Zr3TiNi8 (Immm)

Zr3TiNi8 was built from TiNi2 (I4/mmm) by replacing 75% of the Ti by Zr in an ordered pattern.

How was it computed?
Structure relaxed by r2SCAN in the program VASP. Relaxed separately: the machine-learned potential PET-OMat-S.

Computing times, on virtual CPUs of a shared AMD EPYC server
Method | k-points | One run
r2SCAN (VASP) | 8×8×8 | 4.7 min on 16 CPUs
PET-OMat-S | n/a | under 1 s on 1 CPU
One run is the wall time to compute the 12-atom cell from scratch, at fixed geometry with those k-points, plus any analysis of its bands, orbitals and charges, which differs between methods.

A machine-learned potential finds that this structure, once disturbed, distorts and gains at least 13 meV per atom. The properties listed below are for a state with no moment on Ni. The density of states is a broadened average over interpolated bands, and can be 20% or more from the value at the Fermi level itself.

Where are the atoms?
data_Zr3TiNi8
_symmetry_space_group_name_H-M 'Immm'
_symmetry_Int_Tables_number 71
_cell_length_a 4.52
_cell_length_b 8.032
_cell_length_c 9.059
_cell_angle_alpha 90
_cell_angle_beta 90
_cell_angle_gamma 90
loop_
_atom_site_label
_atom_site_fract_x
_atom_site_fract_y
_atom_site_fract_z
Zr1 0 0 0.2535
Zr2 0.5 0 0
Ti1 0 0.5 0
Ni1 0 0.3348 0.2392
Ni2 0 0.1737 0
Ni3 0 0.1666 0.5

What does the calculation predict?
Property | Method and value
Formation energy (eV/atom) | r2SCAN gives −0.338, PET-OMat-S gives −0.376
Volume per atom (Å³) | r2SCAN gives 13.70, PET-OMat-S gives 13.97
Bulk modulus (GPa) | PET-OMat-S gives 149
Density of states within 0.4 eV of E_F (states/eV per atom) | r2SCAN gives 0.84

It has no band gap in r2SCAN.

What is known of its stability?
At 0 K, PET-OMat-S finds it unstable, with imaginary vibration at the zone centre (down to 47i cm⁻¹).